Tetragonal CaHfB12 from first principles

This crystal was modelled from SrZrB12 (P4/mmm; itself made from LaB6 by substitution) by replacing Zr by Ti, then replacing Ti by Hf, then replacing Sr by Ca.

We optimised the atoms and lattice with plane-wave PBE in VASP, keeping the symmetry. For comparison we relaxed it with the machine-learned potential MACE-MPA-0.

Computing times, on virtual CPUs of a shared server
Method | k-points | One run
PBE (VASP) | 8×8×4 | 4.9 min on 1 CPU
MACE-MPA-0 | n/a | 1 s on 1 CPU
One run is the wall time to compute the 14-atom cell from scratch, at fixed geometry with those k-points, plus any analysis of its bands, orbitals and charges, which differs between methods.

A machine-learned potential finds that this structure, once disturbed, distorts and gains at least 58 meV per atom. The density of states is a broadened average over interpolated bands, and can be 20% or more from the value at the Fermi level itself.

{"space_group": "P4/mmm (No. 123)", "abc_angstrom": [4.082, 4.082, 8.173], "angles": [90, 90, 90], "sites": [["B", "2h", 0.5, 0.5, 0.4029], ["B", "2h", 0.5, 0.5, 0.1017], ["B", "8t", 0.1988, 0.5, 0.2542], ["Ca", "1a", 0, 0, 0], ["Hf", "1b", 0, 0, 0.5]]}

Property | Method and value
Formation energy (eV/atom) | PBE gives −0.173, MACE-MPA-0 gives −0.183
Volume per atom (Å³) | PBE gives 9.73, MACE-MPA-0 gives 9.83
Density of states within 0.4 eV of E_F (states/eV per atom) | PBE gives 0.13

It has no band gap in PBE, and the states at the Fermi level are mainly Hf d and B p.

At 0 K, MACE-MPA-0 finds it unstable, with imaginary vibration at the zone centre (down to 141i cm⁻¹).